Relaxed structures from a DFT study of B on Se's site in ZnSe (F-43m)

They can include metastable forms and reference structures, such as a clean host or a free molecule. Learned potentials proposed many of the starting structures, and made any amorphous part.

A periodic cell (BSe26Zn27, charge +1), relaxed in HSE06:
54
Lattice="-8.4998 0 8.4998 0 8.4998 8.4998 -8.4998 8.4998 0" pbc="T T T"
Zn -8.489 5.697 2.824
Zn -2.867 5.682 2.837
Zn -0.304 3.135 3.137
Se -7.055 7.108 4.225
Se -4.245 4.224 4.258
Se -9.92 9.857 4.263
Zn -5.662 5.688 5.633
Zn -2.833 8.443 5.664
Zn -8.451 8.471 5.692
Zn -11.341 11.314 5.679
Zn -5.64 11.306 5.702
Zn -8.502 14.187 5.704
Se -7.125 4.253 7.059
Se -9.917 7.076 7.079
Se -4.257 7.056 7.096
Se -12.752 9.845 7.093
Se -7.082 9.914 7.094
Se -9.918 12.726 7.083
Zn -5.373 3.129 8.208
Zn -8.468 0.201 8.495
Zn -14.166 5.682 8.499
Zn -8.491 5.706 8.508
Zn -11.304 8.464 8.549
Zn -5.66 8.507 8.496
Zn -8.487 11.345 8.512
Zn -2.87 11.31 8.472
Zn -11.29 14.195 8.5
Se -9.939 4.249 9.875
Se -12.772 7.095 9.937
Se -7.082 7.091 9.917
B -15.553 9.175 9.892
Se -9.905 9.913 9.916
Se -4.257 9.916 9.917
Se -7.079 12.76 9.916
Se -9.875 15.622 9.89
Se -12.72 12.754 9.959
Zn -5.677 5.705 11.324
Zn -8.504 8.506 11.339
Zn -2.852 8.477 11.286
Zn -14.175 8.672 11.314
Zn -5.677 11.345 11.323
Zn -11.294 11.311 11.358
Se -9.903 7.052 12.739
Se -7.08 9.912 12.742
Se -9.906 12.772 12.735
Se -12.742 15.577 12.746
Se -12.716 9.912 12.779
Se -15.542 12.749 12.777
Zn -5.707 8.467 14.136
Zn -8.525 11.317 14.122
Zn -11.331 14.162 14.16
Se -9.947 9.92 15.544
Se -12.752 12.763 15.584
Se -15.599 15.603 15.607

A periodic cell (BSe26Zn27, atomic moments summing to 0.6 μB), relaxed in HSE06:
54
Lattice="-8.4998 0 8.4998 0 8.4998 8.4998 -8.4998 8.4998 0" pbc="T T T"
Zn -8.491 5.742 2.821
Zn -2.861 5.688 2.828
Zn -0.287 3.109 3.13
Se -7.028 7.12 4.222
Se -4.245 4.239 4.255
Se -9.942 9.871 4.286
Zn -5.678 5.672 5.663
Zn -8.447 8.462 5.674
Zn -2.832 8.467 5.668
Zn -11.378 11.336 5.718
Zn -5.628 11.293 5.693
Zn -8.492 14.195 5.709
Se -7.074 4.211 7.099
Se -9.906 7.069 7.077
Se -4.252 7.06 7.096
Se -12.78 9.872 7.114
Se -7.087 9.911 7.097
Se -9.918 12.743 7.091
Zn -8.339 0.278 8.52
Zn -14.153 5.687 8.501
Zn -8.464 5.672 8.475
Zn -11.321 8.473 8.513
Zn -5.662 8.495 8.499
Zn -8.496 11.346 8.519
Zn -2.854 11.299 8.465
Zn -11.326 14.174 8.53
Zn -14.326 11.162 8.578
B -15.309 9.554 9.696
Se -9.929 4.244 9.878
Se -12.758 7.095 9.93
Se -7.085 7.079 9.922
Se -9.917 9.914 9.917
Se -4.258 9.914 9.922
Se -12.8 12.685 9.882
Se -7.083 12.769 9.921
Se -9.854 15.648 9.851
Zn -14.224 8.724 11.226
Zn -5.642 5.66 11.291
Zn -8.504 8.512 11.336
Zn -2.826 8.467 11.275
Zn -11.348 11.347 11.335
Zn -5.682 11.348 11.331
Se -9.903 7.054 12.744
Se -7.077 9.912 12.749
Se -9.899 12.768 12.713
Se -12.734 15.565 12.723
Se -12.717 9.904 12.772
Se -15.541 12.747 12.779
Zn -8.513 11.353 14.15
Zn -11.313 14.159 14.144
Zn -14.163 16.972 14.142
Se -9.929 9.915 15.546
Se -12.739 12.76 15.577
Se -15.576 15.605 15.6

A periodic cell (BSe26Zn27, charge -1, atomic moments summing to 1.2 μB), relaxed in HSE06:
54
Lattice="-8.4998 0 8.4998 0 8.4998 8.4998 -8.4998 8.4998 0" pbc="T T T"
Zn -5.669 2.85 2.829
Zn -8.487 5.757 2.831
Se -7.032 7.124 4.246
Se -9.884 9.899 4.239
Se -4.238 4.245 4.256
Zn -8.506 2.865 5.668
Zn -11.324 5.672 5.674
Zn -5.678 5.671 5.672
Zn -8.482 8.479 5.668
Zn -2.824 8.483 5.676
Zn -11.326 11.33 5.674
Se -7.057 4.209 7.115
Se -9.903 7.069 7.106
Se -4.247 7.066 7.103
Se -12.763 9.9 7.114
Se -7.073 9.922 7.091
Se -9.91 12.747 7.092
Zn -11.316 2.863 8.501
Zn -8.496 5.625 8.511
Zn -14.16 5.757 8.52
Zn -11.342 8.48 8.526
Zn -5.664 8.506 8.51
Zn -8.484 11.349 8.516
Zn -11.321 14.174 8.539
Zn -8.337 0.374 8.605
Zn -14.366 11.11 8.643
Se -7.076 7.065 9.924
B -15.557 9.827 9.94
Se -9.91 9.922 9.926
Se -4.242 9.921 9.922
Se -12.793 12.689 9.886
Se -7.076 12.779 9.923
Se -9.865 15.65 9.866
Se -9.86 4.19 9.961
Se -12.772 7.141 9.983
Zn -16.804 11.11 11.188
Zn -11.326 5.671 11.31
Zn -8.49 8.506 11.335
Zn -14.305 8.838 11.251
Zn -11.341 11.361 11.346
Zn -14.155 14.127 11.337
Zn -11.308 16.982 11.322
Se -9.901 7.068 12.748
Se -15.595 12.706 12.728
Se -9.895 12.783 12.73
Se -12.744 15.572 12.745
Se -12.706 9.929 12.796
Se -7.076 9.92 12.755
Zn -14.142 11.362 14.172
Zn -16.97 14.175 14.177
Zn -14.167 16.982 14.181
Se -9.937 9.937 15.556
Se -12.756 12.784 15.615
Se -15.616 15.634 15.615

A periodic cell (BSe26Zn27, charge -2, atomic moments summing to 0.6 μB), relaxed in HSE06:
54
Lattice="-8.4998 0 8.4998 0 8.4998 8.4998 -8.4998 8.4998 0" pbc="T T T"
Zn -6.019 8.682 2.687
Zn -5.655 2.834 2.832
Zn -11.232 8.507 2.83
Se -9.83 9.977 4.189
Se -4.225 4.232 4.25
Se -7.096 7.04 4.278
Zn -8.524 8.505 5.63
Zn -11.327 5.663 5.671
Zn -5.656 5.664 5.665
Zn -14.134 8.506 5.71
Zn -11.33 11.265 5.666
Zn -8.5 14.16 5.665
Se -7.108 4.276 7.066
Se -9.943 7.111 7.095
Se -4.235 7.073 7.088
Se -7.079 9.909 7.082
Se -12.822 9.977 7.148
Se -9.927 12.729 7.083
Zn -11.227 2.817 8.508
Zn -14.122 5.685 8.499
Zn -8.536 5.668 8.496
Zn -11.424 8.508 8.506
Zn -5.649 8.505 8.502
Zn -8.502 11.331 8.505
Zn -11.333 14.159 8.54
Zn -16.649 8.666 8.649
Zn -6.116 2.753 8.754
Se -7.073 7.078 9.921
B -15.58 9.837 9.911
Se -9.937 9.909 9.917
Se -4.216 9.909 9.924
Se -12.807 12.715 9.874
Se -7.076 12.745 9.917
Se -9.87 15.59 9.867
Se -9.84 4.211 9.97
Se -12.788 7.098 9.968
Zn -16.538 11.24 11.092
Zn -11.324 5.663 11.283
Zn -8.504 8.504 11.333
Zn -11.418 11.322 11.334
Zn -14.115 14.17 11.346
Zn -8.532 14.182 11.337
Se -9.918 7.071 12.745
Se -12.787 9.851 12.729
Se -9.942 12.715 12.739
Se -12.708 15.613 12.748
Se -7.072 9.906 12.754
Se -15.54 12.771 12.775
Zn -14.118 11.323 14.149
Zn -11.325 8.548 14.165
Zn -8.527 11.321 14.191
Se -9.86 9.847 15.607
Se -12.703 12.713 15.608
Se -15.559 15.536 15.557

A periodic cell (BSe26Zn27, charge -3), relaxed in HSE06:
54
Lattice="-8.4998 0 8.4998 0 8.4998 8.4998 -8.4998 8.4998 0" pbc="T T T"
Zn -5.661 2.848 2.837
Zn -8.521 5.722 2.857
Zn -11.285 8.483 2.852
Se -7.058 7.106 4.228
Se -9.91 9.937 4.244
Se -4.244 4.265 4.255
Zn -8.517 8.482 5.616
Zn -8.504 2.845 5.744
Zn -5.723 5.687 5.662
Zn -14.146 8.484 5.714
Zn -11.333 11.308 5.663
Se -7.024 4.227 7.103
Se -9.901 7.056 7.094
Se -4.241 7.088 7.068
Se -12.75 9.937 7.088
Se -7.083 9.912 7.063
Se -9.921 12.763 7.077
Zn -11.255 2.844 8.493
Zn -8.498 5.589 8.498
Zn -14.14 5.72 8.475
Zn -11.377 8.481 8.478
Zn -5.66 8.502 8.493
Zn -8.503 11.345 8.491
Zn -11.332 14.192 8.545
Zn -16.707 8.78 8.791
Zn -14.406 11.076 8.752
Se -12.765 7.105 9.936
Se -7.08 7.063 9.918
Se -9.932 9.915 9.912
Se -4.231 9.912 9.922
B -15.586 9.981 9.907
Se -12.754 12.736 9.869
Se -7.083 12.765 9.915
Se -9.898 15.6 9.896
Se -9.896 4.23 9.971
Zn -14.465 8.785 11.028
Zn -16.747 11.074 11.085
Zn -11.334 5.688 11.278
Zn -8.504 8.504 11.338
Zn -11.402 11.345 11.345
Zn -14.158 14.097 11.335
Se -12.786 9.865 12.707
Se -15.626 12.734 12.735
Se -12.753 15.559 12.745
Se -9.925 7.089 12.758
Se -7.076 9.914 12.768
Se -9.907 12.72 12.75
Zn -14.151 11.344 14.091
Zn -11.333 8.596 14.164
Zn -16.948 14.188 14.164
Zn -11.328 14.151 14.167
Se -9.874 9.864 15.622
Se -12.746 12.72 15.586
Se -15.601 15.599 15.599

A periodic cell (BSe26Zn27, charge -1), relaxed in HSE06:
54
Lattice="-8.4998 0 8.4998 0 8.4998 8.4998 -8.4998 8.4998 0" pbc="T T T"
Zn -11.22 8.53 2.794
Zn -5.961 8.596 2.756
Se -9.749 9.997 4.108
Se -4.231 4.212 4.249
Se -7.093 7.015 4.295
Zn -8.504 8.52 5.619
Zn -5.636 5.644 5.679
Zn -0.023 5.643 5.651
Zn -11.33 5.677 5.665
Zn -14.157 8.523 5.708
Zn -11.333 11.266 5.663
Se -7.164 4.294 7.063
Se -4.235 7.067 7.089
Se -9.982 7.173 7.073
Se -7.075 9.915 7.074
Se -9.93 12.709 7.08
Se -12.911 9.999 7.219
Zn -11.239 2.816 8.486
Zn -14.138 5.672 8.501
Zn -8.569 5.744 8.47
Zn -11.445 8.53 8.532
Zn -5.654 8.51 8.495
Zn -8.498 11.321 8.509
Zn -11.342 14.146 8.521
Zn -16.694 8.597 8.578
Zn -6.193 2.887 8.799
Se -9.828 4.225 9.93
Se -7.08 7.093 9.916
B -15.582 9.689 9.92
Se -9.943 9.915 9.926
Se -4.214 9.917 9.902
Se -12.831 12.724 9.907
Se -7.081 12.741 9.917
Se -9.866 15.581 9.854
Se -12.797 7.081 9.976
Zn -16.477 11.383 11.039
Zn -11.322 5.649 11.304
Zn -8.509 8.508 11.336
Zn -11.417 11.313 11.344
Zn -5.664 11.321 11.32
Zn -8.526 14.173 11.33
Zn -14.093 14.245 11.362
Se -9.924 7.064 12.743
Se -12.791 9.84 12.734
Se -9.956 12.729 12.727
Se -7.088 9.917 12.757
Se -15.492 12.792 12.771
Se -12.676 15.672 12.759
Zn -11.329 8.521 14.165
Zn -14.103 11.318 14.163
Zn -8.558 11.319 14.171
Se -15.565 15.517 15.537
Se -9.865 9.836 15.601
Se -12.702 12.731 15.606

A periodic cell (BSe26Zn27, charge +1, atomic moments summing to 1.2 μB), relaxed in HSE06:
54
Lattice="-8.4998 0 8.4998 0 8.4998 8.4998 -8.4998 8.4998 0" pbc="T T T"
Zn -2.838 2.852 0.042
Zn -5.658 5.662 0.04
Zn -2.845 0.042 2.841
Zn -5.667 2.833 2.833
Zn -8.456 5.661 2.846
Zn -2.835 5.667 2.839
Se -4.254 4.247 4.247
Se -7.06 7.112 4.228
Se -9.881 9.918 4.235
Zn -0.018 5.644 5.638
Zn -2.868 8.494 5.63
Zn -5.659 0.04 5.652
Zn -2.838 2.843 5.662
Zn -8.458 2.854 5.658
Zn -11.309 5.695 5.69
Zn -5.662 5.667 5.665
Zn -8.487 8.503 5.673
Zn -5.649 11.365 5.718
Se -7.058 4.219 7.122
Se -9.894 7.093 7.107
Se -4.254 7.084 7.081
Se -12.766 9.917 7.114
Se -7.076 9.921 7.085
Se -9.917 12.74 7.084
Zn -0.35 8.171 8.152
Zn -2.863 5.645 8.482
Zn -8.485 5.663 8.51
Zn -11.327 8.505 8.511
Zn -5.676 8.506 8.503
Zn -8.495 11.331 8.502
Zn -14.176 11.308 8.575
Se -9.874 4.224 9.937
Se -12.771 7.109 9.934
Se -7.076 7.082 9.926
Se -9.912 9.923 9.921
Se -4.255 9.914 9.915
Se -7.079 12.741 9.92
Se -9.936 15.553 9.947
Se -12.75 12.746 9.958
B -15.194 10.302 10.305
Zn -8.497 8.508 11.324
Zn -14.169 8.578 11.328
Zn -16.922 11.308 11.321
Zn -5.644 5.721 11.356
Zn -11.283 11.36 11.352
Se -9.916 7.083 12.745
Se -7.084 9.915 12.745
Se -15.545 12.748 12.749
Se -12.753 9.971 12.751
Se -9.89 12.773 12.773
Se -12.721 15.61 12.774
Se -9.95 9.956 15.545
Se -12.723 12.773 15.613
Se -15.556 15.558 15.562

A periodic cell (BSe26Zn27, charge +1), relaxed in DD-RSH-CAM:
54
Lattice="-8.4998 0 8.4998 0 8.4998 8.4998 -8.4998 8.4998 0" pbc="T T T"
Zn -5.681 5.679 0.018
Zn -8.49 5.684 2.824
Zn -2.876 5.691 2.849
Zn -0.294 3.127 3.13
Se -7.042 7.111 4.205
Se -4.251 4.223 4.267
Se -9.91 9.846 4.251
Zn -5.67 5.69 5.643
Zn -8.445 8.456 5.671
Zn -2.832 8.456 5.654
Zn -11.325 11.316 5.664
Zn -5.65 11.313 5.701
Zn -8.509 14.194 5.711
Se -7.122 4.253 7.073
Se -9.912 7.071 7.074
Se -4.252 7.059 7.092
Se -12.749 9.862 7.091
Se -7.082 9.902 7.091
Se -9.927 12.73 7.089
Zn -5.388 3.117 8.225
Zn -8.501 0.214 8.442
Zn -8.502 5.7 8.519
Zn -11.306 8.466 8.525
Zn -5.659 8.5 8.497
Zn -8.494 11.331 8.502
Zn -2.869 11.318 8.489
Zn -11.305 14.193 8.51
Se -9.945 4.255 9.886
Se -12.768 7.105 9.933
Se -7.083 7.09 9.919
B -15.573 9.198 9.891
Se -9.907 9.904 9.912
Se -4.251 9.903 9.921
Se -7.085 12.739 9.919
Se -9.86 15.621 9.875
Se -12.736 12.753 9.961
Zn -5.684 5.703 11.339
Zn -8.504 8.503 11.341
Zn -2.833 8.46 11.284
Zn -14.137 8.696 11.322
Zn -11.294 11.313 11.338
Zn -5.669 11.331 11.327
Se -9.906 7.055 12.744
Se -7.073 9.905 12.745
Se -9.899 12.762 12.736
Se -12.707 9.939 12.786
Se -15.547 12.753 12.781
Se -12.734 15.574 12.751
Zn -5.686 8.47 14.144
Zn -8.501 11.315 14.13
Zn -11.331 14.149 14.167
Se -9.971 9.946 15.526
Se -12.765 12.765 15.599
Se -15.595 15.608 15.607

A periodic cell (BSe26Zn27, atomic moments summing to 0.6 μB), relaxed in DD-RSH-CAM:
54
Lattice="-8.4998 0 8.4998 0 8.4998 8.4998 -8.4998 8.4998 0" pbc="T T T"
Zn -8.491 5.701 2.824
Zn -2.857 5.691 2.837
Zn -0.273 3.104 3.119
Se -7.037 7.102 4.223
Se -4.249 4.241 4.252
Se -9.936 9.87 4.276
Zn -2.873 2.843 5.708
Zn -5.673 5.678 5.667
Zn -0.003 5.706 5.708
Zn -8.444 8.465 5.659
Zn -2.818 8.483 5.669
Zn -5.631 11.297 5.673
Se -7.089 4.23 7.082
Se -9.908 7.082 7.069
Se -4.252 7.079 7.087
Se -12.785 9.894 7.108
Se -7.081 9.919 7.088
Se -9.92 12.747 7.091
Zn -8.354 0.236 8.549
Zn -5.848 2.699 8.543
Zn -14.166 5.689 8.509
Zn -8.479 5.676 8.476
Zn -2.843 5.681 8.519
Zn -11.332 8.487 8.499
Zn -5.667 8.507 8.499
Zn -8.503 11.336 8.511
B -15.302 9.563 9.737
Se -9.925 4.245 9.881
Se -12.747 7.092 9.931
Se -7.083 7.079 9.916
Se -9.923 9.91 9.915
Se -4.249 9.92 9.915
Se -12.801 12.686 9.874
Se -7.076 12.75 9.911
Se -9.861 15.628 9.867
Zn -5.637 5.658 11.292
Zn -8.498 8.512 11.33
Zn -2.82 8.467 11.279
Zn -14.193 8.68 11.273
Zn -11.347 11.343 11.331
Zn -5.677 11.335 11.333
Se -9.902 7.068 12.741
Se -9.91 12.765 12.718
Se -12.725 15.56 12.723
Se -12.706 9.906 12.776
Se -7.077 9.908 12.757
Se -15.542 12.758 12.776
Zn -14.149 16.974 14.144
Zn -8.515 11.344 14.153
Zn -11.325 14.15 14.163
Se -9.91 9.909 15.562
Se -12.758 12.752 15.591
Se -15.578 15.612 15.598
Zn -11.338 11.303 16.963

A periodic cell (BSe26Zn27, charge -1, atomic moments summing to 1.2 μB), relaxed in DD-RSH-CAM:
54
Lattice="-8.4998 0 8.4998 0 8.4998 8.4998 -8.4998 8.4998 0" pbc="T T T"
Zn -5.67 2.841 2.84
Zn -8.495 5.726 2.852
Se -4.236 4.251 4.25
Se -7.026 7.116 4.245
Se -9.884 9.914 4.232
Zn -8.514 2.857 5.682
Zn -11.337 5.681 5.681
Zn -5.671 5.671 5.674
Zn -14.164 8.482 5.682
Zn -8.486 8.48 5.651
Zn -11.324 11.336 5.669
Se -7.061 4.221 7.11
Se -9.908 7.087 7.104
Se -4.243 7.083 7.094
Se -12.765 9.917 7.107
Se -7.087 9.922 7.086
Se -9.909 12.755 7.09
Zn -11.321 2.854 8.5
Zn -8.496 5.647 8.501
Zn -14.161 5.743 8.549
Zn -11.355 8.49 8.521
Zn -5.663 8.518 8.504
Zn -8.496 11.348 8.516
Zn -11.331 14.179 8.531
Zn -8.326 0.316 8.571
Zn -14.358 11.13 8.624
Se -7.077 7.084 9.919
B -15.553 9.813 9.934
Se -9.918 9.921 9.926
Se -4.234 9.921 9.929
Se -12.792 12.694 9.887
Se -7.078 12.773 9.934
Se -9.853 15.634 9.863
Se -9.853 4.187 9.951
Se -12.766 7.138 9.998
Zn -16.808 11.12 11.203
Zn -11.31 5.66 11.308
Zn -8.496 8.509 11.34
Zn -14.293 8.817 11.276
Zn -14.154 14.145 11.326
Zn -11.292 16.977 11.311
Zn -11.347 11.357 11.351
Se -15.584 12.709 12.724
Se -9.91 12.782 12.749
Se -12.74 15.581 12.736
Se -9.901 7.07 12.752
Se -12.711 9.937 12.805
Se -7.078 9.919 12.769
Zn -11.317 8.494 14.167
Zn -14.154 11.359 14.182
Zn -16.971 14.164 14.163
Se -9.932 9.928 15.566
Se -12.76 12.789 15.622
Se -15.606 15.609 15.606

A periodic cell (BSe26Zn27, charge -2, atomic moments summing to 0.6 μB), relaxed in DD-RSH-CAM:
54
Lattice="-8.4998 0 8.4998 0 8.4998 8.4998 -8.4998 8.4998 0" pbc="T T T"
Zn -5.991 8.674 2.703
Zn -5.653 2.833 2.831
Zn -8.517 5.698 2.839
Zn -11.258 8.499 2.817
Se -9.832 9.964 4.183
Se -4.221 4.233 4.251
Se -7.086 7.046 4.29
Zn -8.517 8.503 5.645
Zn -8.529 2.841 5.697
Zn -11.331 5.674 5.677
Zn -5.656 5.653 5.666
Zn -14.137 8.515 5.699
Zn -11.315 11.274 5.656
Se -7.099 4.272 7.075
Se -9.944 7.117 7.107
Se -4.237 7.072 7.083
Se -7.077 9.916 7.081
Se -12.817 9.984 7.143
Se -9.921 12.74 7.075
Zn -11.253 2.799 8.491
Zn -14.131 5.684 8.498
Zn -8.53 5.668 8.501
Zn -11.405 8.531 8.521
Zn -5.659 8.499 8.495
Zn -8.5 11.341 8.502
Zn -11.34 14.16 8.532
Zn -16.676 8.649 8.638
Zn -6.111 2.729 8.757
Se -7.079 7.082 9.923
B -15.593 9.814 9.919
Se -9.922 9.922 9.929
Se -4.227 9.907 9.914
Se -12.798 12.706 9.879
Se -7.075 12.75 9.921
Se -9.88 15.587 9.865
Se -9.852 4.201 9.954
Se -12.775 7.096 9.966
Zn -16.565 11.231 11.097
Zn -11.315 5.652 11.288
Zn -8.502 8.507 11.346
Zn -14.128 14.155 11.332
Zn -11.386 11.337 11.354
Se -9.922 7.069 12.749
Se -12.774 9.855 12.728
Se -9.93 12.744 12.745
Se -12.717 15.605 12.741
Se -7.077 9.923 12.761
Se -15.545 12.763 12.769
Zn -14.121 11.318 14.139
Zn -11.331 8.533 14.168
Zn -16.989 14.163 14.16
Se -15.555 15.542 15.55
Se -9.864 9.844 15.598
Se -12.714 12.718 15.604

A periodic cell (BSe26Zn27, charge -3), relaxed in DD-RSH-CAM:
54
Lattice="-8.4998 0 8.4998 0 8.4998 8.4998 -8.4998 8.4998 0" pbc="T T T"
Zn -5.668 2.842 2.84
Zn -11.291 8.482 2.836
Zn -8.52 5.72 2.856
Se -7.05 7.099 4.232
Se -9.91 9.93 4.245
Se -4.251 4.261 4.258
Zn -8.502 8.481 5.623
Zn -8.511 2.855 5.728
Zn -11.329 5.664 5.665
Zn -5.707 5.693 5.672
Zn -14.158 8.494 5.703
Zn -11.327 11.315 5.659
Se -7.019 4.227 7.096
Se -9.901 7.066 7.094
Se -4.247 7.092 7.078
Se -12.743 9.936 7.08
Se -7.082 9.912 7.074
Se -9.923 12.76 7.087
Zn -11.274 2.832 8.484
Zn -8.485 5.607 8.487
Zn -14.148 5.71 8.483
Zn -2.842 5.693 8.535
Zn -11.365 8.491 8.49
Zn -5.664 8.499 8.499
Zn -8.505 11.339 8.499
Zn -14.406 11.063 8.745
Zn -16.714 8.773 8.783
Se -12.756 7.096 9.942
Se -7.082 7.072 9.921
Se -9.929 9.921 9.922
Se -4.242 9.913 9.922
B -15.587 9.971 9.911
Se -12.752 12.732 9.863
Se -7.088 12.759 9.921
Se -9.901 15.593 9.888
Se -9.901 4.235 9.952
Zn -14.455 8.778 11.04
Zn -16.749 11.081 11.085
Zn -11.327 5.675 11.297
Zn -8.505 8.506 11.338
Zn -14.147 14.113 11.323
Zn -11.389 11.356 11.352
Se -12.774 9.866 12.712
Se -15.608 12.738 12.738
Se -12.754 15.57 12.743
Se -9.923 7.092 12.757
Se -7.086 9.92 12.764
Se -9.91 12.736 12.751
Zn -14.142 11.334 14.108
Zn -11.341 8.571 14.17
Zn -16.965 14.173 14.158
Se -9.879 9.864 15.609
Se -12.745 12.729 15.585
Se -15.606 15.59 15.59

A periodic cell (BSe26Zn27, charge -1), relaxed in DD-RSH-CAM:
54
Lattice="-8.4998 0 8.4998 0 8.4998 8.4998 -8.4998 8.4998 0" pbc="T T T"
Zn -5.933 8.594 2.745
Zn -11.223 8.532 2.769
Se -9.741 9.991 4.104
Se -4.23 4.208 4.243
Se -7.084 7.019 4.289
Zn -8.507 8.499 5.631
Zn -11.314 11.277 5.648
Zn -5.64 5.639 5.666
Zn -11.341 5.681 5.672
Zn -0.014 5.652 5.656
Zn -14.154 8.53 5.713
Se -7.164 4.305 7.07
Se -4.242 7.064 7.085
Se -9.99 7.173 7.084
Se -7.084 9.907 7.073
Se -9.922 12.712 7.078
Se -12.908 10.025 7.222
Zn -11.266 2.795 8.469
Zn -14.137 5.667 8.495
Zn -8.584 5.742 8.479
Zn -5.668 8.493 8.495
Zn -11.433 8.551 8.54
Zn -8.495 11.325 8.508
Zn -11.343 14.144 8.513
Zn -16.708 8.587 8.571
Zn -6.185 2.905 8.807
Se -9.868 15.573 9.845
Se -9.845 4.208 9.92
Se -7.088 7.085 9.926
B -15.585 9.695 9.919
Se -9.936 9.921 9.933
Se -4.23 9.909 9.898
Se -12.824 12.731 9.922
Se -7.078 12.748 9.916
Se -12.785 7.077 9.969
Zn -16.497 11.391 11.05
Zn -11.316 5.639 11.301
Zn -8.506 8.51 11.344
Zn -5.665 11.32 11.32
Zn -8.519 14.178 11.334
Zn -11.392 11.329 11.361
Zn -14.098 14.246 11.383
Se -9.922 7.059 12.739
Se -12.779 9.839 12.728
Se -9.948 12.746 12.745
Se -7.083 9.919 12.766
Se -15.503 12.789 12.776
Se -12.674 15.684 12.756
Zn -14.12 11.297 14.148
Zn -11.331 8.509 14.163
Zn -8.544 11.329 14.182
Se -15.56 15.519 15.537
Se -9.867 9.834 15.594
Se -12.714 12.719 15.591

A periodic cell (BSe26Zn27, charge +1, atomic moments summing to 1.1 μB), relaxed in DD-RSH-CAM:
54
Lattice="-8.4998 0 8.4998 0 8.4998 8.4998 -8.4998 8.4998 0" pbc="T T T"
Zn -2.85 2.863 0.035
Zn -5.649 5.656 0.035
Zn -5.657 2.84 2.839
Zn -8.466 5.645 2.838
Zn -2.837 5.68 2.844
Zn -2.855 0.036 2.856
Se -7.081 7.101 4.242
Se -9.892 9.922 4.244
Se -4.241 4.251 4.257
Zn -5.651 0.031 5.648
Zn -8.469 2.842 5.646
Zn -2.835 2.847 5.68
Zn -11.316 5.679 5.678
Zn -5.656 5.672 5.669
Zn -8.494 8.507 5.68
Zn -5.659 11.347 5.701
Se -7.078 4.239 7.104
Se -9.91 7.093 7.098
Se -4.239 7.086 7.089
Se -12.768 9.921 7.112
Se -7.075 9.917 7.091
Se -9.904 12.757 7.09
Zn -0.315 8.174 8.165
Zn -8.495 5.677 8.505
Zn -2.845 5.657 8.5
Zn -11.326 8.514 8.511
Zn -5.665 8.506 8.504
Zn -14.172 11.347 8.533
Zn -8.496 11.328 8.501
Se -9.89 4.241 9.932
Se -12.767 7.114 9.93
Se -7.076 7.086 9.918
Se -9.906 9.918 9.924
Se -4.246 9.919 9.918
Se -7.074 12.737 9.917
Se -12.749 12.752 9.953
Se -9.921 15.574 9.956
B -15.207 10.291 10.29
Zn -5.66 5.706 11.343
Zn -8.493 8.503 11.327
Zn -16.972 11.328 11.328
Zn -11.307 11.341 11.337
Zn -14.165 8.536 11.357
Se -7.076 9.917 12.743
Se -15.542 12.741 12.742
Se -9.908 7.087 12.756
Se -12.746 9.956 12.756
Se -9.9 12.758 12.758
Se -12.731 15.591 12.768
Zn -8.494 5.644 14.136
Zn -11.346 8.504 14.151
Se -9.932 9.958 15.571
Se -12.735 12.766 15.595
Se -15.536 15.556 15.563

A periodic cell (BSe26Zn27, atomic moments summing to 1.6 μB), relaxed in DD-RSH-CAM:
54
Lattice="-8.4998 0 8.4998 0 8.4998 8.4998 -8.4998 8.4998 0" pbc="T T T"
Zn -5.668 5.668 0
Zn -5.664 2.835 2.833
Zn -8.496 5.676 2.837
Zn -11.329 8.499 2.832
Se -7.069 7.109 4.221
Se -9.894 9.912 4.234
Se -4.247 4.25 4.252
Zn -5.666 0.003 5.667
Zn -8.498 2.837 5.673
Zn -2.83 2.836 5.665
Zn -11.33 5.666 5.664
Zn -5.67 5.675 5.662
Zn -8.493 8.493 5.661
Se -7.07 4.23 7.1
Se -9.914 7.078 7.082
Se -4.245 7.08 7.079
Se -12.765 9.92 7.103
Se -7.08 9.911 7.081
Se -9.916 12.75 7.084
Zn -11.327 2.831 8.498
Zn -8.495 5.664 8.494
Zn -2.83 5.675 8.502
Zn -11.329 8.503 8.497
Zn -5.667 8.501 8.499
Zn -8.497 11.334 8.496
Zn -16.914 8.6 8.591
Zn -14.252 11.259 8.588
Se -9.895 4.23 9.917
Se -12.769 7.105 9.913
Se -7.079 7.077 9.917
B -15.585 9.942 9.915
Se -9.91 9.915 9.918
Se -4.25 9.91 9.918
Se -12.764 12.73 9.909
Se -7.084 12.742 9.919
Se -9.89 15.603 9.915
Zn -14.249 8.609 11.237
Zn -16.916 11.255 11.248
Zn -11.336 5.673 11.328
Zn -8.497 8.5 11.332
Zn -11.336 11.336 11.334
Zn -14.161 14.165 11.334
Se -12.766 9.911 12.728
Se -7.082 9.914 12.748
Se -15.583 12.728 12.731
Se -9.909 12.744 12.747
Se -9.917 7.078 12.753
Se -12.747 15.58 12.752
Zn -11.331 8.51 14.165
Zn -14.16 11.333 14.161
Zn -16.993 14.172 14.169
Se -9.892 9.909 15.603
Se -12.746 12.747 15.584
Se -15.584 15.605 15.608
